Tetragonal KNa2SbS4 from first principles

This crystal was modelled from Na3SbS4 (I-43m) by replacing 33.3% of the Na by K in an ordered pattern.

Structure relaxed by r2SCAN in our DFT code. Also run on that structure: the hybrid PBE0@PBE (GPAW). Relaxed separately: the machine-learned potential SevenNet-l3i5.

Computing times, on virtual CPUs of a shared Intel Xeon (Granite Rapids) server
Method | k-points | One run
r2SCAN (our DFT code) | 5×5×5 | 97 s on 1 CPU
r2SCAN (GPAW) | 5×5×5 | not given
r2SCAN+D3(BJ) (our DFT code) | 5×5×5 | 35 s on 1 CPU
PBE0@PBE (GPAW) | 3×3×3 | not given
SevenNet-l3i5 | n/a | under 1 s on 1 CPU
One run is the wall time to compute the 8-atom cell from scratch, at fixed geometry with those k-points, plus any analysis of its bands, orbitals and charges, which differs between methods.

The PBE0@PBE k-mesh misses a band edge, which was reached by a step of 0.14 eV along the r2SCAN bands. The formation energy's elemental references include the S8 molecule.

The crystal is tetragonal (I-42m). Its primitive cell in JSON:
{"lattice_angstrom": [[-3.5859, 3.5859, 3.9038], [3.5859, -3.5859, 3.9038], [3.5859, 3.5859, -3.9038]], "species": ["K", "Na", "Na", "S", "S", "S", "S", "Sb"], "fractional": [[0.5, 0.5, 0.0], [0.5, 0.0, 0.5], [0.0, 0.5, 0.5], [0.6408, 0.6408, 0.6138], [0.027, 0.027, 0.3862], [0.3592, 0.973, 0.0], [0.973, 0.3592, 0.0], [0.0, 0.0, 0.0]]}

Property | Method and value
Band gap (eV) | r2SCAN gives 2.50, PBE0@PBE gives 3.88
Formation energy (eV/atom) | r2SCAN gives −1.003, SevenNet-l3i5 gives −0.820
Volume per atom (Å³) | r2SCAN gives 25.10, SevenNet-l3i5 gives 26.02
Mean static permittivity | r2SCAN gives 10.4
Harmonic-mean hole mass (m_e) | r2SCAN gives 1.13
Mean electronic permittivity | r2SCAN gives 4.05

In r2SCAN the gap is direct; the valence edge is mainly S p; the conduction edge is mainly S p and Sb s.

At 0 K, r2SCAN finds it unstable against strain.